Y2AlGaO6 (P21/c)

This crystal was modelled from YGaO3 (Pnma) by replacing 50% of the Ga by Al in an ordered pattern.

How was it computed?
The geometry is from HSE06 (our DFT code, 420 eV cutoff) under symmetry constraints. Values from r2SCAN (our DFT code) and the machine-learned potential MACE-MPA-0+D3(BJ) follow a separate relaxation.

Computing times, on virtual CPUs of a shared AMD EPYC server
Method | k-points | One run
HSE06 (our DFT code) | 3×2×3 | 72 s on 1 CPU
r2SCAN (our DFT code) | 4×3×4 | 51 s on 1 CPU
mBJ (VASP) | 4×3×4 | not given
MN15-L (VASP) | 4×3×4 | not given
HISS (our DFT code) | 3×2×3 | 83 s on 1 CPU
HSE06+BSE (VASP) | 4×3×4 | not given
MACE-MPA-0+D3(BJ) | n/a | under 1 s on 1 CPU
One run is the wall time to compute the 20-atom cell from scratch, at fixed geometry with those k-points, plus any analysis of its bands, orbitals and charges, which differs between methods. Semilocal runs correct the energies, forces and stresses of HSE06 (our DFT code) and HISS (our DFT code) for a coarse k-mesh, and a single run's time leaves them out. The time of a method with +BSE in its name includes its semilocal bands and screening, but not the run whose gap it borrows.

The HSE06 k-mesh is coarse, which can put its gap about 0.05 eV off.

What does the calculation predict?
Property | HSE06 | r2SCAN | MACE-MPA-0+D3(BJ)
Band gap (eV) | 6.92 | 5.91 | n/a
Formation energy (eV/atom) | −3.163 | −3.324 | −3.264
Volume per atom (Å³) | 10.54 | 10.58 | 10.73
Bulk modulus (GPa) | n/a | n/a | 193

In HSE06 the gap is direct. Excitons were added by the Bethe-Salpeter equation (HSE06+BSE, in VASP), on PBEsol bands moved rigidly to the gap of HSE06. The equation's k-mesh and limited bands can put its refractive index 5% off, or 10% near the absorption edge. HSE06's gap is often 1 to 3 eV too narrow in a wide-gap crystal, and about 1 eV in a thin film, which puts the excitons too low by as much, and an index up to 15% too high. In HSE06+BSE, the mean refractive index at 589 nm is 2.06.

What is known of its stability?
At 0 K, HSE06 finds no imaginary vibration at the zone centre. Its HSE06 energy of mixing from YGaO3 and YAlO3 in the Pnma structure is +4 meV/atom.

Where are the atoms?
The crystal is monoclinic (P21/c). Its primitive cell in POSCAR format:
Y2AlGaO6
1.0
5.4356 0 0
0 7.4482 0.0015
0 0.001 5.2072
O Al Ga Y
12 2 2 4
Direct
0.4699 0.2549 0.597
0.5301 0.7451 0.4029
0.0301 0.7549 0.097
0.9699 0.2451 0.903
0.2053 0.5515 0.6944
0.7947 0.4485 0.3056
0.3043 0.4503 0.2046
0.6957 0.5497 0.7954
0.7053 0.9485 0.8056
0.2947 0.0515 0.1944
0.8043 0.0497 0.2954
0.1957 0.9503 0.7046
0 0 0
0.5 0.5 0.5
0.5 0 0.5
0 0.5 0
0.0624 0.2497 0.4843
0.9376 0.7503 0.5157
0.4376 0.7497 0.9843
0.5624 0.2503 0.0157